Relaxed structures: RuNiAl2

In RuNiAl2, one Ru atom in 8 was replaced by Cu or Ir. All runs used one cell of 32 atoms, in which the atoms and the lattice relaxed.

Cu substituting for Ru in RuNiAl2 (P4/mmm), 1 in 8, relaxed in PBE (Quantum ESPRESSO):
{"group": "I4/mmm", "cell": {"a": 8.459, "c": 11.496}, "sites": [["Al", "16n", 0, 0.2501, 0.1248], ["Al", "16n", 0, 0.254, 0.3713], ["Cu", "2b", 0, 0, 0.5], ["Ni", "4d", 0, 0.5, 0.25], ["Ni", "4e", 0, 0, 0.2502], ["Ni", "8f", 0.25, 0.25, 0.25], ["Ru", "2a", 0, 0, 0], ["Ru", "4c", 0, 0.5, 0], ["Ru", "8h", 0.2454, 0.2454, 0.5]]}

Ir substituting for Ru in RuNiAl2 (P4/mmm), 1 in 8, relaxed in PBE (Quantum ESPRESSO):
{"group": "I4/mmm", "cell": {"a": 8.497, "c": 11.444}, "sites": [["Al", "16n", 0, 0.25, 0.1246], ["Al", "16n", 0, 0.2525, 0.3738], ["Ir", "2b", 0, 0, 0.5], ["Ni", "4d", 0, 0.5, 0.25], ["Ni", "4e", 0, 0, 0.2509], ["Ni", "8f", 0.25, 0.25, 0.25], ["Ru", "2a", 0, 0, 0], ["Ru", "4c", 0, 0.5, 0], ["Ru", "8h", 0.2487, 0.2487, 0.5]]}
